Computed properties of La3P2S (Immm)

The starting structure is a calculated one from the Alexandria database (agm003429540).

Method
The geometry is from r2SCAN (our DFT code, 500 eV cutoff) under symmetry constraints. Values from the hybrid HSE06 (our DFT code), PBEsol (our DFT code) and the machine-learned potential MACE-MPA-0 follow a separate relaxation.

Computing times, on virtual CPUs of a shared AMD EPYC server
Method | k-points | One run
r2SCAN (our DFT code) | 8×8×8 | 59 s on 1 CPU
r2SCAN (VASP) | 8×8×8 | not given
PBEsol (our DFT code) | 8×8×8 | 46 s on 1 CPU
r2SCAN (our DFT code, second run) | 8×8×8 | 38 s on 1 CPU
OFR2 (VASP) | 8×8×8 | not given
HSE06 (our DFT code) | 7×7×7 | 38 s on 6 CPUs
MACE-MPA-0 | n/a | under 1 s on 1 CPU
One run is the wall time to compute the 6-atom cell from scratch, at fixed geometry with those k-points, plus any analysis of its bands, orbitals and charges, which differs between methods.

The formation energy's elemental references include orthorhombic P and the S8 molecule. HSE06 tends to make a metal's bands too wide and its moments too large, so a GGA is often nearer to measurement. The density of states is a broadened average over interpolated bands, and can be 20% or more from the value at the Fermi level itself.

Structure
The crystal is orthorhombic (Immm). Its primitive cell in extended XYZ format, in Å:
6
Lattice="-4.2511 0 0 0 6.0052 0 2.1255 -3.0026 -6.375" pbc="T T T"
P 0 3.003 -4.256
P -2.126 0 -2.119
S 0 3.003 0
La 0 0 0
La -2.126 3.003 -2.165
La 0 0 -4.21

Properties
Property | r2SCAN | HSE06 | PBEsol | MACE-MPA-0
Formation energy (eV/atom) | −2.097 | −2.053 | −1.846 | −1.847
Volume per atom (Å³) | 27.12 | 26.77 | 25.98 | 27.00
Bulk modulus (GPa) | n/a | 81 | 82 | 75
Density of states at E_F (states/eV per atom) | 0.29 | 0.23 | 0.29 | n/a
Shear modulus (GPa) | n/a | 50 | 47 | 45
Debye temperature from elasticity (K) | n/a | 340 | 329 | 323
Highest phonon at Γ (cm⁻¹) | 262 | 267 | 259 | 246

It has no band gap in r2SCAN, and the states at the Fermi level are mainly La d. It has none in HSE06 either. MS-B86bl in the program VASP has no result, as it failed a test of convergence.

Stability
At 0 K, r2SCAN finds no imaginary vibration at the zone centre.